Computed properties of Sc4CSeS (Imma)

Sc4CSeS was modelled from Y4CS2 (Cmmm) by replacing 50% of the S by Se in an ordered pattern, then replacing Y by Sc.

Method
VASP relaxed the cell in PBEsol, with PBE PAW potentials (C, S, Sc_sv, Se), a 520 eV cutoff, Gaussian smearing of 0.1 eV. A copy was also relaxed with the machine-learned potential PET-MAD-S 1.6 and r2SCAN (VASP).

Computing times, on virtual CPUs of a shared Intel Xeon server
Method | k-points | One run
PBEsol (VASP) | 5×5×5 | 2.1 min on 6 CPUs
r2SCAN (VASP) | 5×5×5 | 1.9 min on 12 CPUs
PET-MAD-S 1.6 | n/a | under 1 s on 1 CPU
One run is the wall time to compute the 14-atom cell from scratch, at fixed geometry with those k-points, plus any analysis of its bands, orbitals and charges, which differs between methods.

The formation energy's elemental references include diamond-cubic C and the S8 molecule. The density of states is a broadened average over interpolated bands, and can be 20% or more from the value at the Fermi level itself.

Properties
Property | PBEsol | PET-MAD-S 1.6 | r2SCAN
Formation energy (eV/atom) | −1.252 | −1.364 | n/a
Volume per atom (Å³) | 19.07 | 19.72 | 19.64
Bulk modulus (GPa) | n/a | 82 | n/a
Density of states within 0.4 eV of E_F (states/eV per atom) | 0.58 | n/a | 0.54

It has no band gap in PBEsol, and the states at the Fermi level are mainly Sc d.

Stability
At 0 K, PET-MAD-S 1.6 finds no imaginary vibration at the zone centre.

Structure
The crystal is orthorhombic (Imma). Its primitive cell in extended XYZ format, in Å:
14
Lattice="0 0 -7.0861 -3.6833 -5.1136 -3.5431 -3.6833 5.1136 -3.5431" pbc="T T T"
C -3.683 0 -5.315
C -3.683 0 -8.858
Se -1.842 -2.557 -3.543
Se -1.842 2.557 -3.543
S -1.842 -2.557 -7.086
S -1.842 2.557 -7.086
Sc -5.191 0 -7.086
Sc -5.223 0 -10.629
Sc -2.144 0 -7.086
Sc -2.176 0 -3.543
Sc -3.683 -2.248 -5.315
Sc -3.683 -2.248 -8.858
Sc -3.683 2.248 -5.315
Sc -3.683 2.248 -8.858